Relaxed structures: Ba4Mg3

Films of Ba4Mg3 with (101) faces were cut to different thicknesses. Each has the bulk's composition, and bare surfaces. The in-plane lattice was held at the bulk's, and all atoms relaxed.

The (101) surface of Ba4Mg3 (I4/mmm), 4.2 Å film, relaxed in PBEsol (Quantum ESPRESSO):
7
Lattice="4.2104 0 0 -2.1052 16.9429 0 0 0 16.6404" pbc="T T F"
Ba 2.105 9.789 5.929
Mg 2.105 6.748 7.966
Ba 0 13.077 8.016
Mg 2.105 16.421 8.32
Ba 2.105 2.822 8.625
Mg 0 9.151 8.675
Ba 0 6.11 10.712

The (101) surface of Ba4Mg3 (I4/mmm), 12.5 Å film, relaxed in PBEsol (Quantum ESPRESSO):
21
Lattice="4.2104 0 0 -2.1052 16.9429 0 0 0 24.9903" pbc="T T F"
Ba 2.105 1.909 6.41
Mg 2.105 7.393 7.691
Ba 2.105 11.014 7.794
Mg 2.105 16.263 8.067
Ba 0 4.83 9.026
Mg 0 8.627 9.665
Ba 0 14.063 10.179
Ba 2.105 1.138 10.463
Mg 2.105 6.882 11.351
Ba 2.105 10.577 11.93
Mg 2.105 15.899 12.495
Ba 0 4.278 13.06
Mg 0 7.973 13.639
Ba 0 13.717 14.527
Ba 2.105 0.792 14.811
Mg 2.105 6.228 15.325
Ba 2.105 10.025 15.964
Mg 2.105 15.535 16.924
Ba 0 3.841 17.196
Mg 0 7.462 17.299
Ba 0 12.946 18.58
